Relaxed structures: Ga2Al2SiO8

In Ga2Al2SiO8, one Al atom in 4 (6-fold site) was replaced by Zn, Ge or Hg. All runs used one cell of 26 atoms, in which the atoms and the lattice relaxed.

Zn substituting for Al (6-fold site) in Ga2Al2SiO8 (Cm), 1 in 4, spin-polarized, relaxed in PBE (VASP):
26
Lattice="0.0017 -5.9115 0.0001 6.2032 -1.4796 -0.0218 0.6856 1.4776 7.5457" pbc="T T T"
Si 0.05 -5.911 0
O 5.23 -5.948 0.532
O 5.185 -2.921 0.483
O 0.8 -0.104 1.543
O 0.753 -2.855 1.56
Ga 4.189 -5.927 2.087
O 3.185 -4.431 2.114
Ga 4.192 -2.943 2.076
O 3.087 -1.485 2.236
Zn 1.254 -4.433 2.705
Al 1.235 -1.481 2.751
O 5.378 -5.922 3.546
O 5.493 -2.947 3.463
O 1.46 -2.851 4.095
O 1.469 -0.103 4.079
Ga 5.619 -4.436 4.832
Ga 5.637 -1.478 4.849
O 3.629 -4.426 5.284
O 3.679 -1.486 5.328
Al 2.682 -2.941 5.421
Al 2.697 -0.016 5.393
O 6.132 -5.903 5.988
O 6.046 -2.967 6.027
O 1.764 -0.022 6.926
O 1.779 -2.938 6.98
Si 0.751 -1.477 7.536

Ge substituting for Al (6-fold site) in Ga2Al2SiO8 (Cm), 1 in 4, relaxed in PBE (VASP):
26
Lattice="0.0008 -5.9207 0.0005 6.2347 -1.4811 -0.0157 0.6964 1.4794 7.5547" pbc="T T T"
O 5.254 -5.954 0.544
O 5.211 -2.929 0.493
O 0.798 -2.882 1.566
O 0.842 -0.079 1.555
Ga 4.202 -5.945 2.076
O 3.174 -4.43 2.139
Ga 4.245 -2.94 2.078
O 3.115 -1.496 2.24
Ge 1.262 -4.441 2.674
Al 1.256 -1.483 2.756
O 5.429 -5.927 3.53
O 5.532 -2.956 3.48
O 1.5 -2.851 4.081
O 1.506 -0.109 4.07
Ga 5.625 -4.435 4.874
Ga 5.641 -1.488 4.896
O 3.635 -4.435 5.292
O 3.696 -1.485 5.345
Al 2.691 -2.941 5.444
Al 2.705 -0.019 5.42
O 6.17 -5.909 5.979
O 6.079 -2.974 6.031
O 1.766 -0.018 6.942
O 1.78 -2.942 6.989
Si 0.736 -1.471 7.541
Si 0.726 1.47 7.55

Hg substituting for Al (6-fold site) in Ga2Al2SiO8 (Cm), 1 in 4, spin-polarized, relaxed in PBE (VASP):
26
Lattice="0.005 -5.9088 0.0016 6.8645 -1.4824 -0.1461 0.6023 1.4745 7.3771" pbc="T T T"
O 5.883 -2.908 0.423
O 6.005 -5.959 0.545
O 1.032 -0.194 1.403
O 0.942 -2.757 1.453
O 3.666 -4.436 1.602
O 3.559 -1.498 1.773
Ga 4.656 -5.911 1.852
Ga 4.687 -2.974 1.854
Al 1.848 -1.486 2.439
Hg 1.424 -4.434 2.653
O 5.529 -5.929 3.513
O 5.559 -2.945 3.514
O 1.953 -2.723 3.844
O 1.96 -0.238 3.812
Ga 5.686 -4.432 4.778
Ga 5.708 -1.487 4.828
O 3.769 -4.434 5.378
Al 2.834 -2.921 5.395
Al 2.834 -0.036 5.353
O 3.863 -1.474 5.512
O 6.539 -5.887 5.743
O 6.442 -2.987 5.821
O 1.595 -0.025 6.627
O 1.642 -2.927 6.725
Si 0.634 -1.464 7.343
Si 0.619 1.461 7.361
